Relaxed structures: Be12Fe

One point defect at a time was put into Be12Fe: Fe-on-Be antisite (12-fold site); Fe vacancy. The perfect cell has 52 atoms. Its lattice was held, and the atoms relaxed.

Be12Fe (I4/mmm), relaxed in r2SCAN:
{"group": "I4/mmm", "cell": {"a": 7.131, "c": 4.069}, "sites": [["Be", "8f", 0.25, 0.25, 0.25], ["Be", "8i", 0, 0.3457, 0], ["Be", "8j", 0, 0.2087, 0.5], ["Fe", "2a", 0, 0, 0]]}

A neutral Fe-on-Be antisite (12-fold site) in Be12Fe (I4/mmm), 52-atom cell, spin-polarized, relaxed in r2SCAN:
{"group": "Fmm2", "cell": {"a": 8.139, "b": 14.263, "c": 14.263}, "sites": [["Be", "4a", 0, 0, 0.3938], ["Be", "4a", 0, 0, 0.6061], ["Be", "4a", 0, 0, 0.9033], ["Be", "8b", 0.25, 0.25, 0.1447], ["Be", "8b", 0.25, 0.25, 0.356], ["Be", "8c", 0, 0.0752, 0.247], ["Be", "8c", 0, 0.0767, 0.7501], ["Be", "8c", 0, 0.107, 0.5], ["Be", "8c", 0, 0.114, 0.0003], ["Be", "8c", 0, 0.247, 0.577], ["Be", "8c", 0, 0.2496, 0.4236], ["Be", "8d", 0.2435, 0, 0.1739], ["Be", "8d", 0.2461, 0, 0.8259], ["Be", "16e", 0.1242, 0.1288, 0.1263], ["Be", "16e", 0.1245, 0.1255, 0.8747], ["Be", "16e", 0.1245, 0.125, 0.3736], ["Be", "16e", 0.1246, 0.125, 0.6255], ["Be", "16e", 0.2466, 0.1739, 0.4998], ["Be", "16e", 0.2479, 0.1458, 0.7504], ["Fe", "4a", 0, 0, 0.0999], ["Fe", "8c", 0, 0.2497, 0.7509], ["Fe", "8d", 0.2479, 0, 0.4983]]}

A neutral Fe-on-Be antisite (12-fold site) in Be12Fe (I4/mmm), 52-atom cell, spin-polarized, relaxed in PBEsol:
{"group": "Fmm2", "cell": {"a": 8.121, "b": 14.217, "c": 14.217}, "sites": [["Be", "4a", 0, 0, 0.1049], ["Be", "4a", 0, 0, 0.4039], ["Be", "4a", 0, 0, 0.8939], ["Be", "8b", 0.25, 0.25, 0.1467], ["Be", "8b", 0.25, 0.25, 0.3542], ["Be", "8c", 0, 0.0749, 0.747], ["Be", "8c", 0, 0.0773, 0.2495], ["Be", "8c", 0, 0.1035, 0.9995], ["Be", "8c", 0, 0.1108, 0.5005], ["Be", "8c", 0, 0.247, 0.0771], ["Be", "8c", 0, 0.2496, 0.9231], ["Be", "8d", 0.244, 0, 0.673], ["Be", "8d", 0.2462, 0, 0.328], ["Be", "16e", 0.1245, 0.1282, 0.6265], ["Be", "16e", 0.1247, 0.1252, 0.3749], ["Be", "16e", 0.1248, 0.125, 0.1252], ["Be", "16e", 0.1249, 0.1245, 0.8734], ["Be", "16e", 0.2465, 0.1729, 0.9996], ["Be", "16e", 0.247, 0.1464, 0.2504], ["Fe", "4a", 0, 0, 0.6043], ["Fe", "8c", 0, 0.2499, 0.2507], ["Fe", "8d", 0.2474, 0, 0.9969]]}

A neutral Fe vacancy in Be12Fe (I4/mmm), 52-atom cell, relaxed in r2SCAN:
{"group": "I4/mmm", "cell": {"a": 10.085, "c": 8.139}, "sites": [["Be", "8h", 0.171, 0.171, 0.5], ["Be", "8h", 0.1759, 0.1759, 0], ["Be", "16k", 0.1726, 0.3274, 0.25], ["Be", "16l", 0.1039, 0.395, 0.5], ["Be", "16m", 0.1074, 0.1074, 0.2514], ["Be", "16n", 0, 0.249, 0.3747], ["Be", "16n", 0, 0.2541, 0.1265], ["Fe", "2b", 0, 0, 0.5], ["Fe", "4d", 0, 0.5, 0.25]]}

A neutral Fe vacancy in Be12Fe (I4/mmm), 52-atom cell, relaxed in PBEsol:
{"group": "I4/mmm", "cell": {"a": 10.053, "c": 8.121}, "sites": [["Be", "8h", 0.1708, 0.1708, 0.5], ["Be", "8h", 0.1755, 0.1755, 0], ["Be", "16k", 0.1725, 0.3275, 0.25], ["Be", "16l", 0.1039, 0.3949, 0.5], ["Be", "16m", 0.1075, 0.1075, 0.2513], ["Be", "16n", 0, 0.2491, 0.3747], ["Be", "16n", 0, 0.2542, 0.1265], ["Fe", "2b", 0, 0, 0.5], ["Fe", "4d", 0, 0.5, 0.25]]}
